Relaxed structures: Sr2CaSn3O9

In Sr2CaSn3O9 at 4.5 GPa, every Ca atom was replaced by Zn, Cd or Pb. Each began in the structure of Sr2CaSn3O9, and the atoms and the lattice relaxed at 4.5 GPa within its symmetry.

Sr2CaSn3O9 (P4/mmm), at 4.5 GPa, relaxed in r2SCAN (VASP):
{"group": "P4/mmm", "cell": {"a": 4.019, "c": 12.054}, "sites": [["Ca", "1a", 0, 0, 0], ["O", "1c", 0.5, 0.5, 0], ["O", "2e", 0, 0.5, 0.5], ["O", "2h", 0.5, 0.5, 0.3325], ["O", "4i", 0, 0.5, 0.1634], ["Sn", "1d", 0.5, 0.5, 0.5], ["Sn", "2h", 0.5, 0.5, 0.1651], ["Sr", "2g", 0, 0, 0.3319]]}

Sr2CaSn3O9 (P4/mmm), at 4.5 GPa, relaxed in PBEsol (VASP):
{"group": "P4/mmm", "cell": {"a": 4.015, "c": 12.042}, "sites": [["Ca", "1a", 0, 0, 0], ["O", "1c", 0.5, 0.5, 0], ["O", "2e", 0, 0.5, 0.5], ["O", "2h", 0.5, 0.5, 0.3325], ["O", "4i", 0, 0.5, 0.1633], ["Sn", "1d", 0.5, 0.5, 0.5], ["Sn", "2h", 0.5, 0.5, 0.1651], ["Sr", "2g", 0, 0, 0.3319]]}

Sr2CaSn3O9 (P4/mmm), at 4.5 GPa, relaxed in PBE (CP2K):
{"group": "P4/mmm", "cell": {"a": 4.079, "c": 12.236}, "sites": [["Ca", "1a", 0, 0, 0], ["O", "1c", 0.5, 0.5, 0], ["O", "2e", 0, 0.5, 0.5], ["O", "2h", 0.5, 0.5, 0.3324], ["O", "4i", 0, 0.5, 0.1633], ["Sn", "1d", 0.5, 0.5, 0.5], ["Sn", "2h", 0.5, 0.5, 0.1648], ["Sr", "2g", 0, 0, 0.3319]]}

Sr2ZnSn3O9 (P4/mmm), at 4.5 GPa, relaxed in r2SCAN (VASP):
{"group": "P4/mmm", "cell": {"a": 4.007, "c": 11.993}, "sites": [["O", "1c", 0.5, 0.5, 0], ["O", "2e", 0, 0.5, 0.5], ["O", "2h", 0.5, 0.5, 0.3314], ["O", "4i", 0, 0.5, 0.1613], ["Sn", "1d", 0.5, 0.5, 0.5], ["Sn", "2h", 0.5, 0.5, 0.1629], ["Sr", "2g", 0, 0, 0.3302], ["Zn", "1a", 0, 0, 0]]}

Sr2ZnSn3O9 (P4/mmm), at 4.5 GPa, relaxed in PBEsol (VASP):
{"group": "P4/mmm", "cell": {"a": 4.004, "c": 11.983}, "sites": [["O", "1c", 0.5, 0.5, 0], ["O", "2e", 0, 0.5, 0.5], ["O", "2h", 0.5, 0.5, 0.3315], ["O", "4i", 0, 0.5, 0.1619], ["Sn", "1d", 0.5, 0.5, 0.5], ["Sn", "2h", 0.5, 0.5, 0.163], ["Sr", "2g", 0, 0, 0.3303], ["Zn", "1a", 0, 0, 0]]}

Sr2ZnSn3O9 (P4/mmm), at 4.5 GPa, relaxed in PBE (CP2K):
{"group": "P4/mmm", "cell": {"a": 4.068, "c": 12.175}, "sites": [["O", "1c", 0.5, 0.5, 0], ["O", "2e", 0, 0.5, 0.5], ["O", "2h", 0.5, 0.5, 0.3313], ["O", "4i", 0, 0.5, 0.1623], ["Sn", "1d", 0.5, 0.5, 0.5], ["Sn", "2h", 0.5, 0.5, 0.1625], ["Sr", "2g", 0, 0, 0.3305], ["Zn", "1a", 0, 0, 0]]}

Sr2CdSn3O9 (P4/mmm), at 4.5 GPa, relaxed in r2SCAN (VASP):
{"group": "P4/mmm", "cell": {"a": 4.016, "c": 12.031}, "sites": [["Cd", "1a", 0, 0, 0], ["O", "1c", 0.5, 0.5, 0], ["O", "2e", 0, 0.5, 0.5], ["O", "2h", 0.5, 0.5, 0.3322], ["O", "4i", 0, 0.5, 0.1638], ["Sn", "1d", 0.5, 0.5, 0.5], ["Sn", "2h", 0.5, 0.5, 0.1643], ["Sr", "2g", 0, 0, 0.3314]]}

Sr2CdSn3O9 (P4/mmm), at 4.5 GPa, relaxed in PBEsol (VASP):
{"group": "P4/mmm", "cell": {"a": 4.013, "c": 12.02}, "sites": [["Cd", "1a", 0, 0, 0], ["O", "1c", 0.5, 0.5, 0], ["O", "2e", 0, 0.5, 0.5], ["O", "2h", 0.5, 0.5, 0.3322], ["O", "4i", 0, 0.5, 0.1643], ["Sn", "1d", 0.5, 0.5, 0.5], ["Sn", "2h", 0.5, 0.5, 0.1643], ["Sr", "2g", 0, 0, 0.3315]]}

Sr2CdSn3O9 (P4/mmm), at 4.5 GPa, relaxed in PBE (CP2K):
{"group": "P4/mmm", "cell": {"a": 4.078, "c": 12.216}, "sites": [["Cd", "1a", 0, 0, 0], ["O", "1c", 0.5, 0.5, 0], ["O", "2e", 0, 0.5, 0.5], ["O", "2h", 0.5, 0.5, 0.3321], ["O", "4i", 0, 0.5, 0.1646], ["Sn", "1d", 0.5, 0.5, 0.5], ["Sn", "2h", 0.5, 0.5, 0.164], ["Sr", "2g", 0, 0, 0.3316]]}

Sr2PbSn3O9 (P4/mmm), at 4.5 GPa, relaxed in r2SCAN (VASP):
{"group": "P4/mmm", "cell": {"a": 4.037, "c": 12.114}, "sites": [["O", "1c", 0.5, 0.5, 0], ["O", "2e", 0, 0.5, 0.5], ["O", "2h", 0.5, 0.5, 0.3336], ["O", "4i", 0, 0.5, 0.1696], ["Pb", "1a", 0, 0, 0], ["Sn", "1d", 0.5, 0.5, 0.5], ["Sn", "2h", 0.5, 0.5, 0.1671], ["Sr", "2g", 0, 0, 0.334]]}

Sr2PbSn3O9 (P4/mmm), at 4.5 GPa, relaxed in PBEsol (VASP):
{"group": "P4/mmm", "cell": {"a": 4.032, "c": 12.097}, "sites": [["O", "1c", 0.5, 0.5, 0], ["O", "2e", 0, 0.5, 0.5], ["O", "2h", 0.5, 0.5, 0.3336], ["O", "4i", 0, 0.5, 0.17], ["Pb", "1a", 0, 0, 0], ["Sn", "1d", 0.5, 0.5, 0.5], ["Sn", "2h", 0.5, 0.5, 0.167], ["Sr", "2g", 0, 0, 0.334]]}

Sr2PbSn3O9 (P4/mmm), at 4.5 GPa, relaxed in PBE (CP2K):
{"group": "P4/mmm", "cell": {"a": 4.101, "c": 12.305}, "sites": [["O", "1c", 0.5, 0.5, 0], ["O", "2e", 0, 0.5, 0.5], ["O", "2h", 0.5, 0.5, 0.3337], ["O", "4i", 0, 0.5, 0.1703], ["Pb", "1a", 0, 0, 0], ["Sn", "1d", 0.5, 0.5, 0.5], ["Sn", "2h", 0.5, 0.5, 0.1672], ["Sr", "2g", 0, 0, 0.3341]]}
